Relaxed structures: LuVO4

In LuVO4, one V atom in 6 was replaced by Ti or Ta. All runs used one cell of 36 atoms, in which the atoms and the lattice relaxed.

LuVO4 (Cmcm), relaxed in r2SCAN:
{"group": "Cmcm", "cell": {"a": 5.764, "b": 8.595, "c": 6.924}, "sites": [["Lu", "4a", 0, 0, 0], ["O", "8f", 0, 0.2515, 0.053], ["O", "8g", 0.2439, 0.0254, 0.75], ["V", "4c", 0, 0.3626, 0.25]]}

Ti substituting for V in LuVO4 (Cmcm), 1 in 6, spin-polarized, relaxed in r2SCAN:
{"group": "C2", "cell": {"a": 15.017, "b": 8.601, "c": 9.025, "beta": 117.56}, "sites": [["Lu", "4c", 0.0838, 0.9171, 0.9159], ["Lu", "4c", 0.0841, 0.4152, 0.4182], ["Lu", "4c", 0.2496, 0.9169, 0.7479], ["O", "4c", 0.0654, 0.6678, 0.4334], ["O", "4c", 0.0715, 0.6688, 0.929], ["O", "4c", 0.0808, 0.9419, 0.1613], ["O", "4c", 0.081, 0.3903, 0.6635], ["O", "4c", 0.0847, 0.8924, 0.6687], ["O", "4c", 0.0896, 0.4396, 0.18], ["O", "4c", 0.1014, 0.1702, 0.9004], ["O", "4c", 0.1014, 0.1631, 0.4006], ["O", "4c", 0.2329, 0.1645, 0.2688], ["O", "4c", 0.2334, 0.1692, 0.77], ["O", "4c", 0.2486, 0.8935, 0.9948], ["O", "4c", 0.2492, 0.4396, 0.4993], ["Ti", "2a", 0, 0.552, 0], ["V", "2b", 0, 0.7792, 0.5], ["V", "4c", 0.1664, 0.0532, 0.3325], ["V", "4c", 0.1671, 0.2808, 0.8351]]}

Ti substituting for V in LuVO4 (Cmcm), 1 in 6, spin-polarized, relaxed in PBEsol:
{"group": "C2", "cell": {"a": 14.966, "b": 8.614, "c": 8.994, "beta": 117.49}, "sites": [["Lu", "4c", 0.0839, 0.9144, 0.9168], ["Lu", "4c", 0.0844, 0.4166, 0.4183], ["Lu", "4c", 0.2497, 0.9173, 0.7481], ["O", "4c", 0.0666, 0.6673, 0.4355], ["O", "4c", 0.07, 0.6708, 0.9306], ["O", "4c", 0.0803, 0.3903, 0.6635], ["O", "4c", 0.0806, 0.944, 0.1614], ["O", "4c", 0.0847, 0.8918, 0.6697], ["O", "4c", 0.0904, 0.4384, 0.1813], ["O", "4c", 0.1009, 0.1674, 0.9002], ["O", "4c", 0.1014, 0.1656, 0.4014], ["O", "4c", 0.2318, 0.168, 0.7675], ["O", "4c", 0.2333, 0.1661, 0.2688], ["O", "4c", 0.2488, 0.8917, 0.9948], ["O", "4c", 0.2496, 0.4405, 0.4995], ["Ti", "2a", 0, 0.5519, 0], ["V", "2b", 0, 0.7789, 0.5], ["V", "4c", 0.1661, 0.0551, 0.3325], ["V", "4c", 0.1663, 0.2794, 0.8346]]}

Ta substituting for V in LuVO4 (Cmcm), 1 in 6, relaxed in r2SCAN:
{"group": "C2", "cell": {"a": 15.01, "b": 8.634, "c": 9.04, "beta": 117.07}, "sites": [["Lu", "4c", 0.0845, 0.9214, 0.917], ["Lu", "4c", 0.0878, 0.4134, 0.4271], ["Lu", "4c", 0.2452, 0.9144, 0.7419], ["O", "4c", 0.0676, 0.665, 0.4384], ["O", "4c", 0.071, 0.6753, 0.9302], ["O", "4c", 0.0793, 0.3903, 0.6661], ["O", "4c", 0.0803, 0.9445, 0.1612], ["O", "4c", 0.0829, 0.89, 0.669], ["O", "4c", 0.092, 0.4382, 0.1843], ["O", "4c", 0.0996, 0.1741, 0.9043], ["O", "4c", 0.1009, 0.1634, 0.4008], ["O", "4c", 0.2285, 0.1658, 0.7685], ["O", "4c", 0.2326, 0.164, 0.2685], ["O", "4c", 0.2487, 0.9386, 0.4978], ["O", "4c", 0.2489, 0.8923, 0.9941], ["Ta", "2a", 0, 0.553, 0], ["V", "2b", 0, 0.7764, 0.5], ["V", "4c", 0.1653, 0.0536, 0.3313], ["V", "4c", 0.1657, 0.281, 0.8367]]}

Ta substituting for V in LuVO4 (Cmcm), 1 in 6, relaxed in PBEsol:
{"group": "C2", "cell": {"a": 14.959, "b": 8.644, "c": 9.008, "beta": 117.09}, "sites": [["Lu", "4c", 0.0845, 0.0882, 0.417], ["Lu", "4c", 0.0878, 0.5801, 0.9272], ["Lu", "4c", 0.2451, 0.0811, 0.2419], ["O", "4c", 0.0677, 0.8305, 0.9382], ["O", "4c", 0.0713, 0.8431, 0.43], ["O", "4c", 0.0791, 0.5564, 0.1658], ["O", "4c", 0.0801, 0.1117, 0.6609], ["O", "4c", 0.083, 0.0559, 0.1694], ["O", "4c", 0.0921, 0.6052, 0.6845], ["O", "4c", 0.0994, 0.3398, 0.4048], ["O", "4c", 0.1008, 0.3312, 0.901], ["O", "4c", 0.2285, 0.3311, 0.2686], ["O", "4c", 0.2327, 0.3319, 0.7683], ["O", "4c", 0.2487, 0.0584, 0.4936], ["O", "4c", 0.2489, 0.1059, 0.9982], ["Ta", "2b", 0, 0.7207, 0.5], ["V", "2a", 0, 0.9421, 0], ["V", "4c", 0.1653, 0.2212, 0.8313], ["V", "4c", 0.1656, 0.4468, 0.3369]]}
